Computed properties of Au4SiO4 (P42/n)

This crystal was derived from Ag4SiO4 (P42/n) by replacing Ag by Au.

r2SCAN: meta-GGA DFT (VASP), gave the structure
HSE06: hybrid DFT (VASP), at the r2SCAN geometry
PBEsol: plane-wave DFT (VASP), relaxed for itself
MACE-MPA-0+D3(BJ): machine-learned potential, relaxed for itself

Computing times, on virtual CPUs of a shared Intel Xeon server
Method | k-points | One run
r2SCAN (VASP) | 3×3×5 | 5.4 min on 2 CPUs
PBEsol (VASP) | 3×3×5 | 2.9 min on 1 CPU
TASK (VASP) | 3×3×5 | 3.8 min on 1 CPU
TPSS (VASP) | 3×3×5 | 4.7 min on 2 CPUs
DD-r2SCANH (VASP) | 2×2×3 | 4.1 min on 16 CPUs
HSE06 (VASP) | 2×2×3 | 4.2 min on 16 CPUs
MACE-MPA-0+D3(BJ) | n/a | under 1 s on 1 CPU
One run is the wall time to compute the 18-atom cell from scratch, at fixed geometry with those k-points, plus any analysis of its bands, orbitals and charges, which differs between methods. One run of DD-r2SCANH (VASP) leaves out the run for its permittivity.

The cell's proportions changed by 27% as it relaxed. Optical values are for the mean permittivity over polarisations, from direct transitions, broadened by 0.1 eV or more, and lack excitons, local fields and phonons. They have a k-mesh of their own (6×6×10), which can leave them a few per cent off. For HSE06 they come from the transitions of r2SCAN, all moved by the difference between the direct gaps, which can jump by a few tenths of an eV where that gap changes its k-point or its bands. The onset of absorption is not the band gap. In tests on known crystals, it was typically 23% too low in PBEsol and 8% too low in r2SCAN, but 9% too high with the hybrid HSE06. In tests on transparent crystals, the index at 589 nm was typically 11% too high in PBEsol and 6% too high in r2SCAN, and 3 or 4% off with the hybrid HSE06. In tests on known crystals, the index and extinction at 193 nm were typically 0.1 off, and at times 0.6. A method whose gap is too narrow can find absorption in a crystal that is really transparent at that wavelength.

{"space_group": "P42/n (No. 86, origin choice 1)", "abc_angstrom": [6.952, 6.952, 5.527], "angles": [90, 90, 90], "sites": [["O", "8g", 0.065, 0.8115, 0.1613], ["Si", "2a", 0, 0, 0], ["Au", "8g", 0.3922, 0.185, 0.0771]]}

Si has 4 O at 1.65 Å.

Property | r2SCAN | HSE06 | PBEsol | MACE-MPA-0+D3(BJ)
Band gap (eV) | 0.95 | 1.80 | 0.69 | n/a
Formation energy (eV/atom) | −0.873 | n/a | −0.758 | −0.843
Volume per atom (Å³) | 14.84 | n/a | 14.53 | 14.59
Onset of strong absorption (10 per μm), in eV | 2.37 | 3.11 | 1.96 | n/a
Reflectance at 589 nm (%) | 25.7 | 20.5 | 30.4 | n/a
Refractive index at 589 nm | 3.04 | 2.65 | 3.33 | n/a
Extinction coefficient at 193 nm | 1.16 | 1.46 | 1.27 | n/a
Bulk modulus (GPa) | n/a | n/a | 85 | 89

In r2SCAN the gap is indirect; the valence edge is mainly Au d. In GPAW, PBEsol gives a formation energy of −0.681 eV/atom (while in VASP it gives −0.758 eV/atom) and an extinction coefficient at 193 nm of 1.38 (while in VASP it gives 1.27).

At 0 K, PBEsol finds no imaginary vibration at the zone centre.